Relaxed structures: TaNbP2

A uniaxial stress strained TaNbP2 along [100]. Positive strain is tensile. Indices refer to the conventional cell of the ordered crystal (Pmm2). On the hexagonal axes of the simpler crystal in which Nb and Ta aren't told apart, [100] is of the type <11-20>. The atoms and the rest of the lattice relaxed, so that the only stress is the imposed one.

TaNbP2 (Pmm2), -1% uniaxial strain along [100], relaxed in PBEsol (Quantum ESPRESSO):
{"group": "Pmm2", "cell": {"a": 3.252, "b": 3.328, "c": 5.704}, "sites": [["Nb", "1a", 0, 0, 0.9999], ["P", "1b", 0, 0.5, 0.6674], ["P", "1d", 0.5, 0.5, 0.1674], ["Ta", "1c", 0.5, 0, 0.4987]]}

TaNbP2 (Pmm2), -0.5% uniaxial strain along [100], relaxed in PBEsol (Quantum ESPRESSO):
{"group": "Pmm2", "cell": {"a": 3.269, "b": 3.323, "c": 5.699}, "sites": [["Nb", "1a", 0, 0, 0.0001], ["P", "1b", 0, 0.5, 0.6671], ["P", "1d", 0.5, 0.5, 0.167], ["Ta", "1c", 0.5, 0, 0.4991]]}

TaNbP2 (Pmm2), +0.5% uniaxial strain along [100], relaxed in PBEsol (Quantum ESPRESSO):
{"group": "Pmm2", "cell": {"a": 3.302, "b": 3.313, "c": 5.685}, "sites": [["Nb", "1a", 0, 0, 0.0008], ["P", "1b", 0, 0.5, 0.6663], ["P", "1d", 0.5, 0.5, 0.1664], ["Ta", "1c", 0.5, 0, 0.4998]]}

TaNbP2 (Pmm2), +1% uniaxial strain along [100], relaxed in PBEsol (Quantum ESPRESSO):
{"group": "Pmm2", "cell": {"a": 3.309, "b": 3.318, "c": 5.678}, "sites": [["Nb", "1a", 0, 0, 0.9988], ["P", "1c", 0.5, 0, 0.334], ["P", "1d", 0.5, 0.5, 0.834], ["Ta", "1b", 0, 0.5, 0.4998]]}

TaNbP2 (Pmm2), +1% uniaxial strain along [100], other dimensions held, relaxed in PBEsol (Quantum ESPRESSO):
{"group": "Pmm2", "cell": {"a": 3.318, "b": 3.318, "c": 5.692}, "sites": [["Nb", "1a", 0, 0, 0.001], ["P", "1b", 0, 0.5, 0.6661], ["P", "1d", 0.5, 0.5, 0.1662], ["Ta", "1c", 0.5, 0, 0.5]]}
